Crystal record: Pt6ZnSi (P4/mmm)

This crystal was derived from Pt6ZnSn (Cmmm; itself made from Pt3Al by substitution) by replacing Sn by Si.

Method
The geometry is from PBE (VASP, 450 eV cutoff) under symmetry constraints. Values from the machine-learned potential MACE-MPA-0 follow a separate relaxation.

Computing times, on virtual CPUs of a shared server
Method | k-points | One run
PBE (VASP) | 7×7×9 | 1.9 min on 1 CPU
MACE-MPA-0 | n/a | under 1 s on 1 CPU
One run is the wall time to compute the 8-atom cell from scratch, at fixed geometry with those k-points, plus any analysis of its bands, orbitals and charges, which differs between methods.

A machine-learned potential finds that this structure, once disturbed, distorts and gains at least 45 meV per atom. The density of states is a broadened average over interpolated bands, and can be 20% or more from the value at the Fermi level itself.

Structure
The crystal is tetragonal, P4/mmm (No. 123), with a = 5.534 Å, c = 3.912 Å. Its sites are Zn 1d (1/2, 1/2, 1/2); Si 1b (0, 0, 1/2); Pt 4j (0.247, 0.247, 0), 2e (0, 1/2, 1/2).

Properties
Property | Method and value
Formation energy (eV/atom) | PBE gives −0.350, MACE-MPA-0 gives −0.360
Volume per atom (Å³) | PBE gives 14.98, MACE-MPA-0 gives 14.94
Density of states at E_F (states/eV per atom) | PBE gives 0.65

It has no band gap in PBE, and the states at the Fermi level are mainly Pt d.

Stability
At 0 K, MACE-MPA-0 finds it unstable, with imaginary vibration at the zone centre (down to 68i cm⁻¹).